Crystal record: Dy3Co6In2 (Im-3m)

The starting structure is that of Gd3Ni6Al2 (Im-3m), with Gd replaced by Dy, Ni replaced by Co, and Al replaced by In.

Method
VASP relaxed the atoms and the lattice in PBE, with PBE PAW potentials (Co, In_d, Dy_3), a 520 eV cutoff, Gaussian smearing of 0.1 eV and 4×4×4 k-points along the computed cell's own vectors. The spins are collinear and spin–orbit coupling is left out, so no moment has an orbital part. An atom's moment is the part within a sphere round it, so the atoms' moments needn't add up to the cell's. In a test, such moments on V to Ni lay typically 0.2 to 0.4 μB from measured ordered moments. In a test, a search of spin orders like the one below ended with antiparallel spins for three in four known antiferromagnets, and with parallel ones for seven in eight ferromagnets.

Computing times, on virtual CPUs of a shared server
Method | k-points | Work | Runs | Total CPU time
PBE (VASP) | 4×4×4 | 1 cell of 22 atoms, relaxed | 6 | 11 h
A total includes any relaxation, mostly from another method's geometry, and further runs for band edges, spin states, other properties or references, whose cells and meshes can differ.

The 4f electrons of Dy are frozen in the core, as in Dy³⁺, so no computed moment includes theirs. By Hund's rules the free ion has 10 μB, from spin and orbit together, and a crystal's field can lower that. The PBE formation energy is against the pure elements, each relaxed by the same method, and has no fitted corrections. In a test on known compounds, such values lay typically 0.05 eV per atom from measured enthalpies, and over 0.18 in one case of ten. It doesn't show whether the crystal is stable against other compounds.

Structure
The crystal is cubic (Im-3m). Its 22-atom cell in POSCAR format:
Dy3Co6In2
1.0
-4.5727 4.5727 4.5727
4.5727 -4.5727 4.5727
4.5727 4.5727 -4.5727
Co In Dy
12 4 6
Direct
0.3453 0.6547 0
0 0.6547 0.3453
0.3453 0 0.6547
0.6547 0 0.3453
0.6547 0.3094 0.6547
0.6547 0.3453 0
0.3453 0.6906 0.3453
0 0.3453 0.6547
0.3453 0.3453 0.6906
0.6906 0.3453 0.3453
0.6547 0.6547 0.3094
0.3094 0.6547 0.6547
0 0 0.5
0.5 0 0
0 0.5 0
0.5 0.5 0.5
0.2976 0.2976 0
0 0.2976 0.2976
0 0.7024 0.7024
0.7024 0 0.7024
0.7024 0.7024 0
0.2976 0 0.2976

Spin moments in μB, without the 4f electrons of Dy, in the same order of atoms:
PBE: 0.88 0.88 0.88 0.88 0.88 0.88 0.88 0.88 0.88 0.88 0.88 0.88 −0.06 −0.06 −0.06 −0.06 −0.22 −0.22 −0.22 −0.22 −0.22 −0.22

Results
Property | Method and value
Net spin moment of the 22-atom cell, without the 4f electrons of Dy | PBE gives 8.56 μB
Formation energy | PBE gives −0.145 eV/atom
Volume | PBE gives 17.38 Å³ per atom

In PBE the state given has parallel spins, and no gap or one of under 0.1 eV. Its spins started with sizes of 2.5 μB on Co. The crystal was first relaxed from a start with parallel spins, and two other patterns of signs were then tried at that geometry. The first state is the one given. The nearest other had antiparallel spins that cancel, and lay 26 meV per atom of Co above it. An order that wasn't tried may lie lower. The relaxation kept the symmetry of the atoms and their starting spins. Any distortions of under 0.02 Å were then averaged out.